Relaxed structures: Cr2AlB

In Cr2AlB, every Al atom was replaced by Zn, Ga or In. Each began in the structure of Cr2AlB, and the atoms and the lattice relaxed within its symmetry.

Cr2AlB (P63/mmc), relaxed in LDA (GPAW):
{"group": "P6_3/mmc", "cell": {"a": 2.831, "c": 12.544}, "sites": [["Al", "2c", "1/3", "2/3", 0.25], ["B", "2a", 0, 0, 0], ["Cr", "4f", "1/3", "2/3", 0.5892]]}

Cr2AlB (P63/mmc), relaxed in mBEEF (VASP):
{"group": "P6_3/mmc", "cell": {"a": 2.872, "c": 12.403}, "sites": [["Al", "2c", "1/3", "2/3", 0.25], ["B", "2a", 0, 0, 0], ["Cr", "4f", "1/3", "2/3", 0.5898]]}

Cr2ZnB (P63/mmc), relaxed in PBEsol (our DFT code):
{"group": "P6_3/mmc", "cell": {"a": 2.852, "c": 12.62}, "sites": [["B", "2a", 0, 0, 0], ["Cr", "4f", "1/3", "2/3", 0.5867], ["Zn", "2c", "1/3", "2/3", 0.25]]}

Cr2ZnB (P63/mmc), relaxed in HSE06 (our DFT code):
{"group": "P6_3/mmc", "cell": {"a": 2.864, "c": 12.592}, "sites": [["B", "2a", 0, 0, 0], ["Cr", "4f", "1/3", "2/3", 0.585], ["Zn", "2c", "1/3", "2/3", 0.25]]}

Cr2GaB (P63/mmc), relaxed in PBEsol (our DFT code):
{"group": "P6_3/mmc", "cell": {"a": 2.878, "c": 12.387}, "sites": [["B", "2a", 0, 0, 0], ["Cr", "4f", "1/3", "2/3", 0.5896], ["Ga", "2c", "1/3", "2/3", 0.25]]}

Cr2GaB (P63/mmc), relaxed in HSE06 (our DFT code):
{"group": "P6_3/mmc", "cell": {"a": 2.921, "c": 12.008}, "sites": [["B", "2a", 0, 0, 0], ["Cr", "4f", "1/3", "2/3", 0.5914], ["Ga", "2c", "1/3", "2/3", 0.25]]}

Cr2InB (P63/mmc), spin-polarized, relaxed in PBEsol (our DFT code):
{"group": "P6_3/mmc", "cell": {"a": 2.98, "c": 13.094}, "sites": [["B", "2a", 0, 0, 0], ["Cr", "4f", "1/3", "2/3", 0.5801], ["In", "2c", "1/3", "2/3", 0.25]]}

Cr2InB (P63/mmc), spin-polarized, relaxed in LDA (GPAW) (doubtful):
{"group": "P6_3/mmc", "cell": {"a": 2.953, "c": 12.937}, "sites": [["B", "2a", 0, 0, 0], ["Cr", "4f", "1/3", "2/3", 0.5805], ["In", "2c", "1/3", "2/3", 0.25]]}

Cr2InB (P63/mmc), spin-polarized, relaxed in mBEEF (VASP):
{"group": "P6_3/mmc", "cell": {"a": 3.031, "c": 13.292}, "sites": [["B", "2a", 0, 0, 0], ["Cr", "4f", "1/3", "2/3", 0.5792], ["In", "2c", "1/3", "2/3", 0.25]]}

Cr2InB (P63/mmc), spin-polarized, relaxed in HSE06 (our DFT code) (doubtful):
{"group": "P6_3/mmc", "cell": {"a": 3.165, "c": 13.579}, "sites": [["B", "2a", 0, 0, 0], ["Cr", "4f", "1/3", "2/3", 0.5773], ["In", "2c", "1/3", "2/3", 0.25]]}

Cr2InB (P63/mmc), held on the lattice of Cr2AlB, spin-polarized, relaxed in r2SCAN (our DFT code):
{"group": "P6_3/mmc", "cell": {"a": 2.869, "c": 12.611}, "sites": [["B", "2a", 0, 0, 0], ["Cr", "4f", "1/3", "2/3", 0.5831], ["In", "2c", "1/3", "2/3", 0.25]]}

Cr2InB (P63/mmc), held on the lattice of Cr2AlB, spin-polarized, relaxed in PBEsol (our DFT code):
{"group": "P6_3/mmc", "cell": {"a": 2.852, "c": 12.646}, "sites": [["B", "2a", 0, 0, 0], ["Cr", "4f", "1/3", "2/3", 0.5833], ["In", "2c", "1/3", "2/3", 0.25]]}

Cr2InB (P63/mmc), held on the lattice of Cr2AlB, spin-polarized, relaxed in HSE06 (our DFT code):
{"group": "P6_3/mmc", "cell": {"a": 2.901, "c": 12.13}, "sites": [["B", "2a", 0, 0, 0], ["Cr", "4f", "1/3", "2/3", 0.5826], ["In", "2c", "1/3", "2/3", 0.25]]}
